Relaxed structures: PtBrCl

Biaxial strain was applied to PtBrCl in the (010) plane. Positive strain is tensile. Indices refer to the conventional cell of the ordered crystal (Cc). The atoms and the rest of the lattice relaxed, so that the only stress is the imposed one.

PtBrCl (Cc), +0.5% biaxial strain in the (010) plane, relaxed in rev-vdW-DF2 (VASP):
{"group": "Cc", "cell": {"a": 12.229, "b": 3.743, "c": 6.863, "beta": 104.36}, "sites": [["Br", "4a", 0.3634, 0.133, 0.1896], ["Cl", "4a", 0.1332, 0.3835, 0.809], ["Pt", "4a", 0.0034, 0.4993, 0.5014]]}

PtBrCl (Cc), +1% biaxial strain in the (010) plane, relaxed in rev-vdW-DF2 (VASP):
{"group": "Cc", "cell": {"a": 12.29, "b": 3.73, "c": 6.898, "beta": 104.36}, "sites": [["Br", "4a", 0.364, 0.1269, 0.1898], ["Cl", "4a", 0.1326, 0.3894, 0.8088], ["Pt", "4a", 0.0034, 0.4993, 0.5014]]}

PtBrCl (Cc), +1.5% biaxial strain in the (010) plane, relaxed in rev-vdW-DF2 (VASP):
{"group": "Cc", "cell": {"a": 12.35, "b": 3.718, "c": 6.932, "beta": 104.36}, "sites": [["Br", "4a", 0.3648, 0.1206, 0.1901], ["Cl", "4a", 0.1319, 0.3955, 0.8085], ["Pt", "4a", 0.0034, 0.4993, 0.5014]]}

PtBrCl (Cc), +1.5% biaxial strain in the (010) plane, other dimensions held, relaxed in rev-vdW-DF2 (VASP):
{"group": "Cc", "cell": {"a": 12.35, "b": 3.759, "c": 6.932, "beta": 104.36}, "sites": [["Br", "4a", 0.3649, 0.1207, 0.1902], ["Cl", "4a", 0.1318, 0.3955, 0.8084], ["Pt", "4a", 0.0034, 0.4993, 0.5014]]}
